Crystal record: HfCr2Ni9 (I4/mmm)

The starting structure is that of ZrNb2Pd9 (I4/mmm), with Pd replaced by Ni, Zr replaced by Hf, and Nb replaced by Cr.

Method
VASP relaxed the atoms and the lattice in PBE, with PBE PAW potentials (Cr_pv, Ni_pv, Hf_pv), a 520 eV cutoff, Gaussian smearing of 0.1 eV and 5×5×5 k-points along the computed cell's own vectors. The spins are collinear and spin–orbit coupling is left out, so no moment has an orbital part. An atom's moment is the part within a sphere round it, so the atoms' moments needn't add up to the cell's. In a test, such moments on V to Ni lay typically 0.2 to 0.4 μB from measured ordered moments. In a test, a search of spin orders like the one below ended with antiparallel spins for three in four known antiferromagnets, and with parallel ones for seven in eight ferromagnets.

Computing times, on virtual CPUs of a shared Intel Xeon server
Method | k-points | Work | Runs | Total CPU time
PBE (VASP) | 5×5×5 | 1 cell of 24 atoms, relaxed | 8 | 12 h
A total includes any relaxation, mostly from another method's geometry, and further runs for band edges, spin states, other properties or references, whose cells and meshes can differ.

The PBE formation energy is against the pure elements, each relaxed by the same method, and has no fitted corrections. In a test on known compounds, such values lay typically 0.05 eV per atom from measured enthalpies, and over 0.18 in one case of ten. It doesn't show whether the crystal is stable against other compounds.

Structure
The crystal is tetragonal (I4/mmm). Its 24-atom cell in fractional coordinates:
a, b, c = 5.068, 5.068, 11.174 Å; α, β, γ = 76.89°, 90°, 90°
Cr 0.5 0.8309 0.3382
Cr 0.5 0.1691 0.6618
Cr 0 0.3309 0.3382
Cr 0 0.6691 0.6618
Ni 0.25 0.1599 0.1801
Ni 0.75 0 0.5
Ni 0.25 0.8401 0.8199
Ni 0.75 0.1599 0.1801
Ni 0.25 0 0.5
Ni 0.75 0.8401 0.8199
Ni 0.5 0 0
Ni 0.5 0.3296 0.3407
Ni 0.5 0.6704 0.6593
Ni 0.75 0.6599 0.1801
Ni 0.25 0.5 0.5
Ni 0.75 0.3401 0.8199
Ni 0.25 0.6599 0.1801
Ni 0.75 0.5 0.5
Ni 0.25 0.3401 0.8199
Ni 0 0.5 0
Ni 0 0.8296 0.3407
Ni 0 0.1704 0.6593
Hf 0 0 0
Hf 0.5 0.5 0

Spin moments in μB, in the same order of atoms:
PBE: 1.75 −1.75 −1.75 1.75 0.00 0.00 0.00 0.00 0.00 0.00 0.00 −0.09 0.09 0.00 0.00 0.00 0.00 0.00 0.00 0.00 0.09 −0.09 0.00 0.00

Results
Net spin moment of the 24-atom cell: PBE gives 0.00 μB
Formation energy: PBE gives −0.162 eV/atom
Volume: PBE gives 11.65 Å³ per atom

In PBE the state given has antiparallel spins that cancel, and no gap or one of under 0.1 eV. Its spins started with sizes of 3 μB on Cr. The cell was doubled to hold this order. The crystal was first relaxed from a start with parallel spins, and two other patterns of signs were then tried at that geometry. The lower lay 20 meV per atom of Cr below the first state, so it was relaxed in its turn and is the one given. The first had parallel spins, with a net moment of 5.39 μB for this cell. An order that wasn't tried may lie lower. The relaxation kept the symmetry of the atoms and their starting spins. Any distortions of under 0.02 Å were then averaged out.